Relaxed structures: W2MoVS8

Biaxial strain was applied to W2MoVS8 in the (010) plane. Positive strain is tensile. Indices refer to the conventional cell of the ordered crystal (Pmm2). The atoms and the rest of the lattice relaxed, so that the only stress is the imposed one.

W2MoVS8 (Pmm2), -1.5% biaxial strain in the (010) plane, relaxed in PBE+D3(BJ) (VASP):
{"group": "Pmm2", "cell": {"a": 3.103, "b": 11.968, "c": 5.38}, "sites": [["Mo", "1d", 0.5, 0.5, 0.667], ["S", "2g", 0, 0.1274, 0.1745], ["S", "2g", 0, 0.3675, 0.8328], ["S", "2h", 0.5, 0.129, 0.66], ["S", "2h", 0.5, 0.3676, 0.3331], ["V", "1c", 0.5, 0, 0.3304], ["W", "1a", 0, 0, 0.8363], ["W", "1b", 0, 0.5, 0.1654]]}

W2MoVS8 (Pmm2), -0.75% biaxial strain in the (010) plane, relaxed in PBE+D3(BJ) (VASP):
{"group": "Pmm2", "cell": {"a": 3.127, "b": 11.939, "c": 5.42}, "sites": [["Mo", "1d", 0.5, 0.5, 0.667], ["S", "2g", 0, 0.1271, 0.1744], ["S", "2g", 0, 0.3679, 0.8329], ["S", "2h", 0.5, 0.1286, 0.6602], ["S", "2h", 0.5, 0.368, 0.3329], ["V", "1c", 0.5, 0, 0.3302], ["W", "1a", 0, 0, 0.8366], ["W", "1b", 0, 0.5, 0.1653]]}

W2MoVS8 (Pmm2), +0.75% biaxial strain in the (010) plane, relaxed in PBE+D3(BJ) (VASP):
{"group": "Pmm2", "cell": {"a": 3.174, "b": 11.883, "c": 5.502}, "sites": [["Mo", "1d", 0.5, 0.5, 0.6672], ["S", "2g", 0, 0.1263, 0.1737], ["S", "2g", 0, 0.3687, 0.8333], ["S", "2h", 0.5, 0.1278, 0.6607], ["S", "2h", 0.5, 0.3689, 0.3328], ["V", "1c", 0.5, 0, 0.3301], ["W", "1a", 0, 0, 0.8364], ["W", "1b", 0, 0.5, 0.1653]]}

W2MoVS8 (Pmm2), +1.5% biaxial strain in the (010) plane, relaxed in PBE+D3(BJ) (VASP):
{"group": "Pmm2", "cell": {"a": 3.198, "b": 11.856, "c": 5.543}, "sites": [["Mo", "1d", 0.5, 0.5, 0.6674], ["S", "2g", 0, 0.1259, 0.1733], ["S", "2g", 0, 0.3691, 0.8335], ["S", "2h", 0.5, 0.1274, 0.6608], ["S", "2h", 0.5, 0.3693, 0.3328], ["V", "1c", 0.5, 0, 0.3301], ["W", "1a", 0, 0, 0.8362], ["W", "1b", 0, 0.5, 0.1654]]}

W2MoVS8 (Pmm2), +1.5% biaxial strain in the (010) plane, other dimensions held, relaxed in PBE+D3(BJ) (VASP):
{"group": "Pmm2", "cell": {"a": 3.198, "b": 11.919, "c": 5.543}, "sites": [["Mo", "1d", 0.5, 0.5, 0.6674], ["S", "2g", 0, 0.1253, 0.1732], ["S", "2g", 0, 0.3697, 0.8336], ["S", "2h", 0.5, 0.1268, 0.6608], ["S", "2h", 0.5, 0.3699, 0.3329], ["V", "1c", 0.5, 0, 0.33], ["W", "1a", 0, 0, 0.8361], ["W", "1b", 0, 0.5, 0.1655]]}
